Relaxed structures: MgSO4

In MgSO4, every S atom was replaced by Se or Te. Each began in the structure of MgSO4, and the atoms and the lattice relaxed within its symmetry.

MgSO4 (Cmcm), relaxed in PBEsol (VASP):
{"group": "Cmcm", "cell": {"a": 5.172, "b": 7.91, "c": 6.48}, "sites": [["Mg", "4a", 0, 0, 0], ["O", "8f", 0, 0.249, 0.0618], ["O", "8g", 0.2358, 0.4621, 0.25], ["S", "4c", 0, 0.3505, 0.25]]}

MgSeO4 (Cmcm), relaxed in PBEsol (VASP):
{"group": "Cmcm", "cell": {"a": 5.444, "b": 8.224, "c": 6.531}, "sites": [["Mg", "4a", 0, 0, 0], ["O", "8f", 0, 0.2443, 0.0382], ["O", "8g", 0.2496, 0.4728, 0.25], ["Se", "4c", 0, 0.3513, 0.25]]}

MgSeO4 (Cmcm), held on the lattice of MgSO4, relaxed in PBEsol (VASP):
{"group": "Cmcm", "cell": {"a": 5.172, "b": 7.91, "c": 6.48}, "sites": [["Mg", "4a", 0, 0, 0], ["O", "8f", 0, 0.2517, 0.0327], ["O", "8g", 0.2441, 0.0157, 0.75], ["Se", "4c", 0, 0.3562, 0.25]]}
